Relaxed structures: BiAlO3

In BiAlO3, one Al atom in 8 was replaced by Zr or Ta. All runs used one cell of 40 atoms, in which the atoms and the lattice relaxed.

BiAlO3 (R3c), relaxed in r2SCAN+rVV10+SOC:
{"group": "R3c", "cell": {"a": 5.363, "c": 13.324}, "sites": [["Al", "6a", 0, 0, 0.2215], ["Bi", "6a", 0, 0, 0.4978], ["O", "18b", 0.1397, 0.3448, 0.2924]]}

Zr substituting for Al in BiAlO3 (R3c), 1 in 8, relaxed in r2SCAN:
{"group": "R3", "cell": {"a": 10.899, "c": 13.607}, "sites": [["Al", "3a", 0, 0, 0.2821], ["Al", "9b", 0.0004, 0.5015, 0.2772], ["Al", "9b", 0.1685, 0.3371, 0.1106], ["Bi", "3a", 0, 0, 0.006], ["Bi", "3a", 0, 0, 0.5007], ["Bi", "9b", 0.0031, 0.4988, 0.9984], ["Bi", "9b", 0.1752, 0.8238, 0.8345], ["O", "9b", 0.0708, 0.169, 0.209], ["O", "9b", 0.0716, 0.4008, 0.7105], ["O", "9b", 0.072, 0.6744, 0.2073], ["O", "9b", 0.0763, 0.8926, 0.7013], ["O", "9b", 0.1003, 0.4266, 0.2086], ["O", "9b", 0.1029, 0.6693, 0.7096], ["O", "9b", 0.16, 0.0922, 0.3746], ["O", "9b", 0.1664, 0.0677, 0.8796], ["Zr", "3a", 0, 0, 0.7767]]}

Zr substituting for Al in BiAlO3 (R3c), 1 in 8, relaxed in PBEsol:
{"group": "R3", "cell": {"a": 10.862, "c": 13.464}, "sites": [["Al", "3a", 0, 0, 0.2811], ["Al", "9b", 0.1661, 0.8326, 0.6114], ["Al", "9b", 0.1674, 0.336, 0.1112], ["Bi", "3a", 0, 0, 0.012], ["Bi", "3a", 0, 0, 0.5049], ["Bi", "9b", 0.0052, 0.4996, 0.0033], ["Bi", "9b", 0.1714, 0.8229, 0.8392], ["O", "9b", 0.0643, 0.3916, 0.7098], ["O", "9b", 0.0644, 0.6719, 0.2042], ["O", "9b", 0.0667, 0.8839, 0.701], ["O", "9b", 0.0677, 0.1694, 0.2061], ["O", "9b", 0.1085, 0.4337, 0.2087], ["O", "9b", 0.109, 0.6686, 0.7064], ["O", "9b", 0.1612, 0.0957, 0.372], ["O", "9b", 0.1674, 0.0576, 0.8776], ["Zr", "3a", 0, 0, 0.7778]]}

Zr substituting for Al in BiAlO3 (R3c), 1 in 8, relaxed in r2SCAN+rVV10+SOC:
{"group": "R3", "cell": {"a": 10.876, "c": 13.554}, "sites": [["Al", "3a", 0, 0, 0.2823], ["Al", "9b", 0.0001, 0.5011, 0.2775], ["Al", "9b", 0.1684, 0.3369, 0.1109], ["Bi", "3a", 0, 0, 0.0063], ["Bi", "3a", 0, 0, 0.5013], ["Bi", "9b", 0.0028, 0.499, 0.9988], ["Bi", "9b", 0.175, 0.8238, 0.835], ["O", "9b", 0.0725, 0.1691, 0.2086], ["O", "9b", 0.0732, 0.4021, 0.7104], ["O", "9b", 0.0732, 0.6743, 0.2072], ["O", "9b", 0.0776, 0.8942, 0.7008], ["O", "9b", 0.0989, 0.4249, 0.2085], ["O", "9b", 0.1014, 0.6695, 0.7094], ["O", "9b", 0.1602, 0.0909, 0.3743], ["O", "9b", 0.1667, 0.0689, 0.8793], ["Zr", "3a", 0, 0, 0.7766]]}

Ta substituting for Al in BiAlO3 (R3c), 1 in 8, relaxed in r2SCAN:
{"group": "R3", "cell": {"a": 10.903, "c": 13.266}, "sites": [["Al", "3a", 0, 0, 0.7186], ["Al", "9b", 0.0033, 0.5027, 0.2212], ["Al", "9b", 0.1692, 0.3387, 0.0571], ["Bi", "3a", 0, 0, 0.4945], ["Bi", "3a", 0, 0, 0.9784], ["Bi", "9b", 0.004, 0.5033, 0.9926], ["Bi", "9b", 0.0189, 0.5081, 0.4962], ["O", "9b", 0.0045, 0.7785, 0.9625], ["O", "9b", 0.0045, 0.2707, 0.9592], ["O", "9b", 0.0067, 0.7312, 0.4606], ["O", "9b", 0.011, 0.2286, 0.4561], ["O", "9b", 0.0606, 0.8997, 0.6258], ["O", "9b", 0.0656, 0.1928, 0.1457], ["O", "9b", 0.1734, 0.0671, 0.7906], ["O", "9b", 0.1777, 0.1146, 0.2933], ["Ta", "3a", 0, 0, 0.1968]]}

Ta substituting for Al in BiAlO3 (R3c), 1 in 8, relaxed in r2SCAN+rVV10+SOC:
{"group": "R3", "cell": {"a": 10.877, "c": 13.279}, "sites": [["Al", "3a", 0, 0, 0.7183], ["Al", "9b", 0.0038, 0.5028, 0.2215], ["Al", "9b", 0.1687, 0.3388, 0.0568], ["Bi", "3a", 0, 0, 0.4953], ["Bi", "3a", 0, 0, 0.9779], ["Bi", "9b", 0.0043, 0.5052, 0.9942], ["Bi", "9b", 0.019, 0.508, 0.4971], ["O", "9b", 0.0052, 0.2686, 0.959], ["O", "9b", 0.0052, 0.7714, 0.9608], ["O", "9b", 0.0069, 0.7348, 0.4596], ["O", "9b", 0.011, 0.2321, 0.4566], ["O", "9b", 0.0628, 0.9024, 0.6258], ["O", "9b", 0.0691, 0.1905, 0.1439], ["O", "9b", 0.1729, 0.0693, 0.7909], ["O", "9b", 0.1749, 0.1089, 0.2943], ["Ta", "3a", 0, 0, 0.1982]]}
